Crystal record: MgAs4S8 (P-1)

This crystal was modelled from MgBi4O8 (P-1) by replacing Bi by As, then replacing O by S.

We optimised the atoms and lattice with plane-wave r2SCAN+D3(BJ) in VASP, keeping the symmetry. For comparison we relaxed it with rev-vdW-DF2 (VASP).

Computing times, on virtual CPUs of a shared Intel Xeon server
Method | k-points | One run
r2SCAN+D3(BJ) (VASP) | 5×5×6 | not given
r2SCAN+D3(BJ) (GPAW) | 5×5×6 | 17 min on 8 CPUs
rev-vdW-DF2 (VASP) | 5×5×6 | not given
HLE17 (VASP) | 5×5×6 | not given
HSE06+D3(BJ) (VASP) | 3×3×3 | not given
One run is the wall time to compute the 13-atom cell from scratch, at fixed geometry with those k-points, plus any analysis of its bands, orbitals and charges, which differs between methods.

The relaxed crystal lies within 0.1 Å of the higher symmetry C2/m. In a test of crystals so near a higher symmetry, about one in twenty had stopped over 1 meV per atom short of its minimum. The formation energy's elemental references include the S8 molecule. The density of states is a broadened average over interpolated bands, and can be 20% or more from the value at the Fermi level itself.

data_MgAs4S8
_symmetry_space_group_name_H-M 'P-1'
_symmetry_Int_Tables_number 2
_cell_length_a 6.839
_cell_length_b 7.164
_cell_length_c 7.841
_cell_angle_alpha 64.7
_cell_angle_beta 64.3
_cell_angle_gamma 61.51
loop_
_atom_site_label
_atom_site_fract_x
_atom_site_fract_y
_atom_site_fract_z
S1 0.0732 0.6164 0.2269
S2 0.0965 0.1052 0.2025
S3 0.5844 0.616 0.227
S4 0.5984 0.0833 0.2215
Mg1 0 0.5 0
As1 0 0 0
As2 0.5 0 0
As3 0.3764 0.4045 0.3438

Formation energy (eV/atom): r2SCAN+D3(BJ) gives −0.246, rev-vdW-DF2 gives −0.256
Volume per atom (Å³): r2SCAN+D3(BJ) gives 22.48, rev-vdW-DF2 gives 22.60
Density of states within 0.4 eV of E_F (states/eV per atom): r2SCAN+D3(BJ) gives 0.27, rev-vdW-DF2 gives 0.32

It has no band gap in r2SCAN+D3(BJ), and the states at the Fermi level are mainly S p and As s.